Relaxed structures: MgCd2SSe2

In MgCd2SSe2, every Cd atom was replaced by Zn or Hg. Each began in the structure of MgCd2SSe2, and the atoms and the lattice relaxed within its symmetry.

MgCd2SSe2 (P3m1), relaxed in BLYP (Quantum ESPRESSO):
{"group": "P3m1", "cell": {"a": 4.024, "c": 9.892}, "sites": [["Cd", "1a", 0, 0, 0.9894], ["Cd", "1c", "2/3", "1/3", 0.3402], ["Mg", "1b", "1/3", "2/3", 0.6777], ["S", "1c", "2/3", "1/3", 0.8186], ["Se", "1a", 0, 0, 0.5135], ["Se", "1b", "1/3", "2/3", 0.1606]]}

MgCd2SSe2 (P3m1), relaxed in PBE0 (our DFT code):
{"group": "P3m1", "cell": {"a": 3.912, "c": 9.599}, "sites": [["Cd", "1a", 0, 0, 0.9889], ["Cd", "1c", "2/3", "1/3", 0.3382], ["Mg", "1b", "1/3", "2/3", 0.6763], ["S", "1c", "2/3", "1/3", 0.8229], ["Se", "1a", 0, 0, 0.5121], ["Se", "1b", "1/3", "2/3", 0.1616]]}

MgZn2SSe2 (P3m1), unstable to distortion according to a learned potential, relaxed in PBE0 (our DFT code):
{"group": "P3m1", "cell": {"a": 3.744, "c": 9.156}, "sites": [["Mg", "1b", "1/3", "2/3", 0.6785], ["S", "1c", "2/3", "1/3", 0.8358], ["Se", "1a", 0, 0, 0.4953], ["Se", "1b", "1/3", "2/3", 0.1598], ["Zn", "1a", 0, 0, 0.9963], ["Zn", "1c", "2/3", "1/3", 0.3344]]}

MgHg2SSe2 (P3m1), unstable to distortion according to a learned potential, relaxed in BLYP (Quantum ESPRESSO):
{"group": "P3m1", "cell": {"a": 4.081, "c": 10.084}, "sites": [["Hg", "1a", 0, 0, 0.9927], ["Hg", "1c", "2/3", "1/3", 0.3425], ["Mg", "1b", "1/3", "2/3", 0.6845], ["S", "1c", "2/3", "1/3", 0.8056], ["Se", "1a", 0, 0, 0.5149], ["Se", "1b", "1/3", "2/3", 0.1598]]}
